Relaxed structures: AgNiO2

One point defect at a time was put into AgNiO2: O vacancy; Ni vacancy; F interstitial. The perfect cell has 32 atoms. Its lattice was held, and the atoms relaxed.

A neutral O vacancy in AgNiO2 (P63/mmc), 32-atom cell, spin-polarized, relaxed in r2SCAN (doubtful: the cells may differ in a second way, such as a distortion that only some of them made, so their differences needn't come from the stated change):
{"group": "P3m1", "cell": {"a": 5.848, "c": 12.224}, "sites": [["Ag", "1a", 0, 0, 0.2312], ["Ag", "1c", "2/3", "1/3", 0.7422], ["Ag", "3d", 0.1661, 0.3322, 0.7545], ["Ag", "3d", 0.5003, 0.0006, 0.2496], ["Ni", "1b", "1/3", "2/3", 0.0024], ["Ni", "1b", "1/3", "2/3", 0.5006], ["Ni", "3d", 0.3305, 0.1652, 0.4986], ["Ni", "3d", 0.3337, 0.1669, 0.0027], ["O", "1a", 0, 0, 0.4208], ["O", "1c", "2/3", "1/3", 0.5726], ["O", "1c", "2/3", "1/3", 0.9092], ["O", "3d", 0.0166, 0.5083, 0.4186], ["O", "3d", 0.155, 0.3099, 0.9288], ["O", "3d", 0.1743, 0.3486, 0.5817], ["O", "3d", 0.5083, 0.0166, 0.0794]]}

A neutral Ni vacancy in AgNiO2 (P63/mmc), 32-atom cell, spin-polarized, relaxed in r2SCAN (doubtful: the cells may differ in a second way, such as a distortion that only some of them made, so their differences needn't come from the stated change):
{"group": "P-3m1", "cell": {"a": 5.848, "c": 12.224}, "sites": [["Ag", "2d", "1/3", "2/3", 0.7479], ["Ag", "6i", 0.167, 0.3341, 0.2453], ["Ni", "1b", 0, 0, 0.5], ["Ni", "3e", 0, 0.5, 0], ["Ni", "3f", 0, 0.5, 0.5], ["O", "2d", "1/3", "2/3", 0.575], ["O", "2d", "1/3", "2/3", 0.9209], ["O", "6i", 0.1585, 0.3169, 0.4178], ["O", "6i", 0.1794, 0.3588, 0.0776]]}

A neutral Ni vacancy in AgNiO2 (P63/mmc), 32-atom cell, spin-polarized, relaxed in PBEsol (doubtful):
{"group": "P-3m1", "cell": {"a": 5.804, "c": 12.174}, "sites": [["Ag", "2d", "1/3", "2/3", 0.7487], ["Ag", "6i", 0.1681, 0.3361, 0.2455], ["Ni", "1b", 0, 0, 0.5], ["Ni", "3e", 0, 0.5, 0], ["Ni", "3f", 0, 0.5, 0.5], ["O", "2d", "1/3", "2/3", 0.5757], ["O", "2d", "1/3", "2/3", 0.9207], ["O", "6i", 0.1622, 0.3244, 0.4189], ["O", "6i", 0.178, 0.3561, 0.0779]]}

A neutral F interstitial in AgNiO2 (P63/mmc), 32-atom cell, spin-polarized, relaxed in r2SCAN (doubtful: the cells may differ in a second way, such as a distortion that only some of them made, so their differences needn't come from the stated change):
33
Lattice="5.848 0 0 -2.924 5.0645 0 0 0 12.2237" pbc="T T T"
Ni -0.046 0.124 0.031
Ni 2.884 0.118 0.002
Ni -1.496 2.654 0.009
Ni 1.413 2.656 0.022
O 2.823 1.784 0.862
O -1.511 4.415 0.928
O -0.005 1.752 1.031
O 1.534 4.368 1.082
Ag 2.935 1.942 2.883
Ag -1.425 4.335 2.975
Ag -0.038 1.656 3.124
Ag 1.46 4.239 3.172
O 2.815 0.457 4.73
F -1.574 3.732 5.037
O 2.85 1.803 5.063
O -0.103 1.303 5.188
O 1.424 3.808 5.287
Ni 1.408 2.181 6.221
Ni 2.836 4.726 6.216
Ni 4.35 2.151 6.281
Ni -0.025 4.534 6.25
O 1.447 0.446 7.054
O 4.273 0.475 7.237
O 2.937 3.099 7.199
O -0.03 2.934 7.271
Ag 1.408 0.694 9.144
Ag 2.89 3.279 9.241
Ag 4.32 0.707 9.261
Ag -0.019 3.23 9.306
O 1.284 0.938 11.202
O 4.365 0.89 11.309
O 0.024 3.514 11.349
O 2.837 3.555 11.278

A neutral F interstitial in AgNiO2 (P63/mmc), 32-atom cell, spin-polarized, relaxed in PBEsol (doubtful):
33
Lattice="5.8043 0 0 -2.9021 5.0267 0 0 0 12.1741" pbc="T T T"
Ni -0.026 0.076 0.026
Ni 2.886 0.067 0.002
Ni -1.463 2.582 0.006
Ni 1.422 2.585 0.023
O 2.869 1.756 0.87
O -1.485 4.289 0.905
O 0.017 1.721 1.034
O 1.469 4.246 1.036
Ag 2.903 1.898 2.881
Ag -1.441 4.279 2.935
Ag -0.043 1.647 3.117
Ag 1.415 4.189 3.136
O 2.793 0.492 4.732
F -1.613 3.772 4.983
O 2.833 1.838 5.073
O -0.11 1.367 5.189
O 1.404 3.824 5.271
Ni 1.39 2.211 6.202
Ni -0.046 4.539 6.231
Ni 2.8 4.744 6.194
Ni 4.306 2.195 6.255
O 1.422 0.494 7.035
O 4.231 0.525 7.203
O -0.054 2.949 7.242
O 2.9 3.112 7.16
Ag 1.415 0.706 9.127
Ag 4.296 0.71 9.227
Ag 2.865 3.254 9.195
Ag -0.034 3.201 9.262
O 1.374 0.922 11.191
O 2.833 3.444 11.223
O 4.357 0.878 11.266
O -0.001 3.403 11.289
